Computed properties of Na2In2SeTe3 (C2)

Na2In2SeTe3 was built from Na2Ga2SeTe3 (C2) by replacing Ga by In.

How was it computed?
PBEsol: plane-wave DFT (our DFT code), gave the structure
HSE06: hybrid DFT (our DFT code), at the PBEsol geometry
PET-OMat-S: machine-learned potential, relaxed for itself

Computing times, on virtual CPUs of a shared AMD EPYC server
Method | k-points | One run
PBEsol (our DFT code) | 4×4×4 | 52 s on 1 CPU
r2SCAN (our DFT code) | 4×4×4 | 55 s on 1 CPU
HSE06 (our DFT code) | 2×2×2 | 48 s on 1 CPU
DD-RSH-CAM (VASP) | 2×2×2 | not given
PET-OMat-S | n/a | under 1 s on 1 CPU
One run is the wall time to compute the 8-atom cell from scratch, at fixed geometry with those k-points, plus any analysis of its bands, orbitals and charges, which differs between methods. One run of DD-RSH-CAM (VASP) leaves out the run for its permittivity.

Spin-orbit coupling is left out of the properties listed below, though the crystal holds Te.

Where are the atoms?
The crystal is monoclinic (C2). Its primitive cell in JSON:
{"lattice_angstrom": [[6.5132, -3.5868, -0.0306], [6.5132, 3.5868, -0.0306], [-3.558, 0.0, 6.0755]], "species": ["Na", "Na", "In", "In", "Se", "Te", "Te", "Te"], "fractional": [[0.1106, 0.109, 0.8466], [0.891, 0.8894, 0.1534], [0.6504, 0.5951, 0.3798], [0.4049, 0.3496, 0.6202], [0.7295, 0.2705, 0.5], [0.3108, 0.6892, 0.0], [0.5243, 0.9726, 0.7221], [0.0274, 0.4757, 0.2779]]}

What is known of its stability?
At 0 K, PBEsol finds no imaginary vibration at the zone centre.

What does the calculation predict?
Property | PBEsol | HSE06 | PET-OMat-S
Band gap (eV) | 1.29 | 2.18 | n/a
Formation energy (eV/atom) | −0.585 | n/a | −0.659
Volume per atom (Å³) | 35.39 | n/a | 37.57
Bulk modulus (GPa) | 20 | n/a | 21
Harmonic-mean electron mass (m_e) | 0.187 | n/a | n/a

In PBEsol the gap is direct; the valence edge is mainly Te p.